Relaxed structures: LaOs4As12

Hydrostatic pressure was applied to LaOs4As12. The atoms and the lattice relaxed at each pressure.

LaOs4As12 (Im-3), at 3 GPa, relaxed in r2SCAN (VASP):
{"group": "Im-3", "cell": {"a": 8.522}, "sites": [["As", "24g", 0, 0.1493, 0.3494], ["La", "2a", 0, 0, 0], ["Os", "8c", 0.25, 0.25, 0.25]]}

LaOs4As12 (Im-3), at 3 GPa, relaxed in PBEsol (VASP):
{"group": "Im-3", "cell": {"a": 8.488}, "sites": [["As", "24g", 0, 0.3491, 0.1499], ["La", "2a", 0, 0, 0], ["Os", "8c", 0.25, 0.25, 0.25]]}

LaOs4As12 (Im-3), at 6 GPa, relaxed in r2SCAN (VASP):
{"group": "Im-3", "cell": {"a": 8.471}, "sites": [["As", "24g", 0, 0.1491, 0.3499], ["La", "2a", 0, 0, 0], ["Os", "8c", 0.25, 0.25, 0.25]]}

LaOs4As12 (Im-3), at 6 GPa, relaxed in PBEsol (VASP):
{"group": "Im-3", "cell": {"a": 8.438}, "sites": [["As", "24g", 0, 0.1497, 0.3496], ["La", "2a", 0, 0, 0], ["Os", "8c", 0.25, 0.25, 0.25]]}

LaOs4As12 (Im-3), at 9 GPa, relaxed in r2SCAN (VASP):
{"group": "Im-3", "cell": {"a": 8.424}, "sites": [["As", "24g", 0, 0.3504, 0.1489], ["La", "2a", 0, 0, 0], ["Os", "8c", 0.25, 0.25, 0.25]]}

LaOs4As12 (Im-3), at 9 GPa, relaxed in PBEsol (VASP):
{"group": "Im-3", "cell": {"a": 8.392}, "sites": [["As", "24g", 0, 0.1495, 0.35], ["La", "2a", 0, 0, 0], ["Os", "8c", 0.25, 0.25, 0.25]]}
